Relaxed structures: SnSi7

In SnSi7, one Sn atom in 4 was replaced by Ga, In or Sb. All runs used one cell of 32 atoms, in which the atoms and the lattice relaxed.

Ga substituting for Sn in SnSi7 (P-43m), 1 in 4, relaxed in PBE (VASP):
{"group": "I-43m", "cell": {"a": 11.167}, "sites": [["Ga", "2a", 0, 0, 0], ["Si", "8c", 0.1237, 0.1237, 0.1237], ["Si", "24g", 0.0009, 0.248, 0.248], ["Si", "24g", 0.1315, 0.3681, 0.3681], ["Sn", "6b", 0, 0, 0.5]]}

In substituting for Sn in SnSi7 (P-43m), 1 in 4, relaxed in PBE (VASP):
{"group": "I-43m", "cell": {"a": 11.221}, "sites": [["In", "2a", 0, 0, 0], ["Si", "8c", 0.1305, 0.1305, 0.1305], ["Si", "24g", 0.0008, 0.2499, 0.2499], ["Si", "24g", 0.1308, 0.1308, 0.6314], ["Sn", "6b", 0, 0, 0.5]]}

Sb substituting for Sn in SnSi7 (P-43m), 1 in 4, spin-polarized, relaxed in PBE (VASP):
{"group": "I-43m", "cell": {"a": 11.21}, "sites": [["Sb", "2a", 0, 0, 0], ["Si", "8c", 0.1333, 0.1333, 0.1333], ["Si", "24g", 0.0016, 0.2502, 0.7498], ["Si", "24g", 0.131, 0.3682, 0.3682], ["Sn", "6b", 0, 0, 0.5]]}
